Nb5V2 (C2/m)

The starting structure is that of Nb (Im-3m), with 2/7 of the Nb replaced by V in one ordered arrangement.

The geometry is from PBEsol (420 eV cutoff) under symmetry constraints. Values from the machine-learned potential PET-OMat-S follow a separate relaxation.

Computing times, on virtual CPUs of a shared Intel Xeon (Granite Rapids) server
Method | k-points | One run
PBEsol | 8×8×7 | 1.8 min on 1 CPU
r2SCAN | 8×8×7 | 1.9 min on 2 CPUs
PET-OMat-S | n/a | under 1 s on 1 CPU
One run is the wall time to compute the 7-atom cell from scratch, at fixed geometry with those k-points, plus any analysis of its bands, orbitals and charges, which differs between methods.

The density of states is a broadened average over interpolated bands, and can be 20% or more from the value at the Fermi level itself.

Property | PBEsol | PET-OMat-S
Formation energy (eV/atom) | 0.056 | 0.063
Volume per atom (Å³) | 16.28 | 17.02
Bulk modulus (GPa) | 182 | 169
Density of states at E_F (states/eV per atom) | 1.53 | n/a
Shear modulus (GPa) | 26 | 16
Highest phonon at Γ (cm⁻¹) | 222 | 210

It has no band gap in PBEsol, and the states at the Fermi level are mainly Nb d and V d.

At 0 K, PBEsol finds no imaginary vibration at the zone centre. In PBEsol it is unstable against its elements.

{"space_group": "C2/m (No. 12)", "abc_angstrom": [9.342, 4.575, 5.37], "angles": [90, 96.83, 90], "sites": [["V", "4i", 0.0688, 0, 0.288], ["Nb", "4i", 0.3576, 0, 0.4346], ["Nb", "2b", 0, 0.5, 0], ["Nb", "4i", 0.7915, 0, 0.1441]]}